Tetragonal V2PdGa from first principles

This crystal was built from V2PtGa (P4/mmm) by replacing Pt by Pd.

Method
Our DFT code relaxed the cell in r2SCAN, with our DFT code's soft PAW datasets, plane waves to 500 eV, Gaussian smearing of 0.1 eV. A copy was also relaxed with PBEsol (our DFT code).

Computing times, on virtual CPUs of a shared AMD EPYC server
Method | k-points | One run
r2SCAN (our DFT code) | 11×11×10 | 37 s on 1 CPU
PBEsol (our DFT code) | 11×11×10 | 20 s on 1 CPU
MS-PBEl (VASP) | 11×11×10 | not given
r2SCAN+SOC (our DFT code) | 11×11×10 | 73 s on 1 CPU
HSE06 (our DFT code) | 9×9×8 | 29 s on 4 CPUs
RPA@r2SCAN (VASP) | n/a | not given
One run is the wall time to compute the 4-atom cell from scratch, at fixed geometry with those k-points, plus any analysis of its bands, orbitals and charges, which differs between methods. The RPA's time for a cell covers about twenty starts of its program, on the primitive cell and several k-meshes, which count as one run.

The plasma energy is the unscreened one, from the bands' slopes on the Fermi surface, which was sampled on a fine grid of its own, and not on the k-mesh. It is not the plasmon's energy, which is shifted by transitions between bands. Among metals that have been measured, Drude fits to optical data mostly come within 10% of such values for simple and noble metals. They are up to about 40% lower for transition metals and their compounds, and lower still for strongly correlated ones. The mean over directions is a root mean square. The product ρλ of resistivity and mean free path follows from the Fermi surface alone, which was sampled on a fine grid of its own, and not on the k-mesh. It assumes one mean free path λ for all electrons, and gives neither ρ nor λ by itself. The smaller it is, the less resistivity a thin film's or wire's surfaces add. As a guide to real films it is rough: among metals that have been measured, fits to resistivity against thickness match it for some, and are larger for most, at times tenfold. The mean over directions is a harmonic one, and can be far from the value in any one direction: here the values in the basal plane and along c differ by a factor of up to 1.9.

Structure
data_V2PdGa
_symmetry_space_group_name_H-M 'P4/mmm'
_symmetry_Int_Tables_number 123
_cell_length_a 3.609
_cell_length_b 3.609
_cell_length_c 4.228
_cell_angle_alpha 90
_cell_angle_beta 90
_cell_angle_gamma 90
loop_
_atom_site_label
_atom_site_fract_x
_atom_site_fract_y
_atom_site_fract_z
V1 0 0.5 0.5
Ga1 0.5 0.5 0
Pd1 0 0 0

Properties
Property | Method and value
Formation energy (eV/atom) | r2SCAN gives −0.296, PBEsol gives −0.298
Volume per atom (Å³) | r2SCAN gives 13.77, PBEsol gives 13.52
Drude plasma energy (mean over directions), in eV | r2SCAN gives 5.43, PBEsol gives 5.35
Resistivity times mean free path, ρλ (mean over directions), in 10⁻¹⁶ Ω m² | r2SCAN gives 7.50, PBEsol gives 7.31

It has no band gap in r2SCAN, and the states at the Fermi level are mainly V d. It has none in HSE06 either.

Stability
At 0 K, PBEsol finds almost no stiffness against one strain. The RPA's numerical error is about 5 meV per atom in a crystal with a clear gap and 15 in one without, or at times three times that, so it doesn't resolve smaller differences. In RPA@r2SCAN (VASP), at the r2SCAN geometry, this crystal's formation energy from the elements is −0.326 eV/atom.